Relaxed structures: Ag2CO3

In Ag2CO3, every C atom was replaced by Si or Ge. Each began in the structure of Ag2CO3, and the atoms and the lattice relaxed within its symmetry.

Ag2GeO3 (started in Pmmn), relaxed in r2SCAN:
{"group": "P2_1/m", "cell": {"a": 3.049, "b": 11.113, "c": 4.861, "beta": 90.03}, "sites": [["Ag", "4f", 0.2499, 0.0615, 0.7894], ["Ge", "2e", 0.2505, 0.75, 0.7567], ["O", "2e", 0.2493, 0.25, 0.0243], ["O", "4f", 0.2505, 0.6169, 0.5785]]}

Ag2SiO3 (P21/m), held on the lattice of Ag2CO3, relaxed in PBEsol:
{"group": "P2_1/m", "cell": {"a": 3.14, "b": 9.584, "c": 4.948, "beta": 95.71}, "sites": [["Ag", "4f", 0.2594, 0.5747, 0.2014], ["O", "2e", 0.3343, 0.75, 0.9134], ["O", "4f", 0.2159, 0.1116, 0.4371], ["Si", "2e", 0.1905, 0.25, 0.2617]]}

Ag2SiO3 (P21/m), held on the lattice of Ag2CO3, relaxed in r2SCAN:
{"group": "P2_1/m", "cell": {"a": 3.18, "b": 9.643, "c": 4.903, "beta": 93.6}, "sites": [["Ag", "4f", 0.2543, 0.5759, 0.2013], ["O", "2e", 0.3052, 0.75, 0.9003], ["O", "4f", 0.226, 0.1124, 0.4414], ["Si", "2e", 0.2099, 0.25, 0.2705]]}
